Trigonal Hf2SnSe4Te2 from first principles

This crystal was modelled from Hf2ZrSe4Te2 (P3m1; itself made from HfSe2 by substitution) by replacing Zr by Sn.

Method
We optimised the atoms and lattice with plane-wave r2SCAN+D3(BJ) in VASP, keeping the symmetry. For comparison we relaxed it with rev-vdW-DF2 (VASP).

Computing times, on virtual CPUs of a shared Intel Xeon server
Method | k-points | One run
r2SCAN+D3(BJ) (VASP) | 10×10×2 | not given
r2SCAN+D3(BJ) (GPAW) | 10×10×2 | 9 min on 8 CPUs
rev-vdW-DF2 (VASP) | 10×10×2 | not given
r2SCAN+rVV10 (VASP) | 10×10×2 | not given
One run is the wall time to compute the 9-atom cell from scratch, at fixed geometry with those k-points, plus any analysis of its bands, orbitals and charges, which differs between methods.

The density of states is a broadened average over interpolated bands, and can be 20% or more from the value at the Fermi level itself.

Structure
{"space_group": "P3m1 (No. 156)", "abc_angstrom": [3.833, 3.833, 19.238], "angles": [90, 90, 120], "sites": [["Se", "1c", 0.6667, 0.3333, 0.7545], ["Se", "1b", 0.3333, 0.6667, 0.9153], ["Se", "1b", 0.3333, 0.6667, 0.5908], ["Se", "1c", 0.6667, 0.3333, 0.0729], ["Sn", "1a", 0, 0, 0.6729], ["Te", "1c", 0.6667, 0.3333, 0.427], ["Te", "1b", 0.3333, 0.6667, 0.2394], ["Hf", "1a", 0, 0, 0.9938], ["Hf", "1a", 0, 0, 0.3333]]}

Properties
Method | Formation energy (eV/atom) | Volume per atom (Å³) | Density of states at E_F (states/eV per atom)
r2SCAN+D3(BJ) | −0.987 | 27.20 | 0.12
rev-vdW-DF2 | −0.830 | 26.93 | 0.16

It has no band gap in r2SCAN+D3(BJ), and the states at the Fermi level are mainly Hf d and Te p.